Computed properties of SnPb5Si2 (P3m1)

SnPb5Si2 was modelled from SnGe5Si2 (P3m1; itself made from Ge by substitution) by replacing Ge by Pb.

Method
Structure relaxed by PBE in the program VASP. Relaxed separately: r2SCAN+SOC (our DFT code) and the machine-learned potential PET-OMat-S.

Computing times, on virtual CPUs of a shared Intel Xeon (Granite Rapids) server
Method | k-points | One run
PBE (VASP) | 9×9×2 | not given
r2SCAN+SOC (our DFT code) | 9×9×2 | 2.3 min on 8 CPUs
PET-OMat-S | n/a | under 1 s on 1 CPU
One run is the wall time to compute the 8-atom cell from scratch, at fixed geometry with those k-points, plus any analysis of its bands, orbitals and charges, which differs between methods.

A machine-learned potential finds that this structure, once disturbed, distorts and gains at least 82 meV per atom. The density of states is a broadened average over interpolated bands, and can be 20% or more from the value at the Fermi level itself.

Structure
data_SnPb5Si2
_symmetry_space_group_name_H-M 'P3m1'
_symmetry_Int_Tables_number 156
_cell_length_a 4.655
_cell_length_b 4.655
_cell_length_c 15.496
_cell_angle_alpha 90
_cell_angle_beta 90
_cell_angle_gamma 120
loop_
_atom_site_label
_atom_site_fract_x
_atom_site_fract_y
_atom_site_fract_z
Si1 0 0 0.4233
Si2 0 0 0.574
Pb1 0 0 0.9101
Pb2 0.3333 0.6667 0.3708
Pb3 0.6667 0.3333 0.6263
Pb4 0.6667 0.3333 0.825
Pb5 0.3333 0.6667 0.1719
Sn1 0 0 0.0986

Stability
At 0 K, PBE in our DFT code finds no imaginary vibration at the zone centre, though PET-OMat-S finds a vibration that is very soft or unstable. In PBE it is unstable against its elements.

Properties
Property | Method and value
Formation energy (eV/atom) | PBE gives 0.325, r2SCAN+SOC gives 0.269, PET-OMat-S gives 0.328
Volume per atom (Å³) | PBE gives 36.35, r2SCAN+SOC gives 34.82, PET-OMat-S gives 36.01
Bulk modulus (GPa) | PET-OMat-S gives 33
Density of states at E_F (states/eV per atom) | PBE gives 0.27, r2SCAN+SOC gives 0.20

It has no band gap in PBE.